Monoclinic LuScSe2O6F2 from first principles

This crystal was built from ScSeO3F (P21/m) by replacing 50% of the Sc by Lu in an ordered pattern.

Method
Structure relaxed by HSE06 in our DFT code. Relaxed separately: r2SCAN (our DFT code), the machine-learned potential SevenNet-l3i5 and the hybrid LC-ωPBE (our DFT code).

Computing times, on virtual CPUs of a shared AMD EPYC server
Method | k-points | One run
HSE06 (our DFT code) | 4×3×3 | 1.8 min on 1 CPU
r2SCAN (our DFT code) | 7×4×4 | 1.9 min on 1 CPU
r2SCAN (our DFT code, second run) | 7×4×4 | 59 s on 1 CPU
mTASK (VASP) | 7×4×4 | not given
LC-ωPBE (our DFT code) | 4×3×3 | 2.3 min on 1 CPU
HSE06+BSE (VASP) | 6×4×4 | not given
SevenNet-l3i5 | n/a | under 1 s on 1 CPU
One run is the wall time to compute the 12-atom cell from scratch, at fixed geometry with those k-points, plus any analysis of its bands, orbitals and charges, which differs between methods. Semilocal runs correct the energies, forces and stresses of HSE06 (our DFT code) and LC-ωPBE (our DFT code) for a coarse k-mesh, and a single run's time leaves them out. The time of a method with +BSE in its name includes its semilocal bands and screening, but not the run whose gap it borrows.

LC-ωPBE is a long-range-corrected hybrid that was made for molecules, and leaves out a solid's screening. LC-ωPBE typically makes a semiconductor's gap 4.5 eV too wide. The HSE06 k-mesh is coarse, which can put its gap about 0.05 eV off.

Structure
The crystal is monoclinic (Pm). Its primitive cell in extended XYZ format, in Å:
12
Lattice="0 -0.284 4.2179 6.7886 0 0 0 6.4001 -0.0454" pbc="T T T"
O 5.091 3.003 0.363
O 1.697 3.174 3.887
O 0.511 1.109 0.144
O 6.325 4.97 3.974
O 3.858 4.97 3.974
O 2.883 1.109 0.144
F 5.091 0.754 2.267
F 1.697 5.435 1.931
Lu 5.091 0.795 0.16
Sc 1.697 5.291 4.021
Se 5.091 3.909 3.431
Se 1.697 2.18 0.739

Lu has 2 F at 2.11 to 2.12 and 5 O at 2.22 to 2.33 Å; Sc has 2 F at 2.10 to 2.13 and 5 O at 2.12 to 2.29 Å; Se has 3 O at 1.65 to 1.72 Å.

Stability
At 0 K, HSE06 finds no imaginary vibration at the zone centre, though PBEsol in our DFT code finds it unstable against strain.

Properties
Band gap (eV): HSE06 gives 5.38, r2SCAN gives 4.21, LC-ωPBE gives 10.94
Formation energy (eV/atom): HSE06 gives −2.410, r2SCAN gives −2.497, SevenNet-l3i5 gives −2.372
Volume per atom (Å³): HSE06 gives 15.26, r2SCAN gives 15.15, SevenNet-l3i5 gives 15.49, LC-ωPBE gives 15.20
Harmonic-mean electron mass (m_e): r2SCAN gives 2.144

In HSE06 the gap is indirect.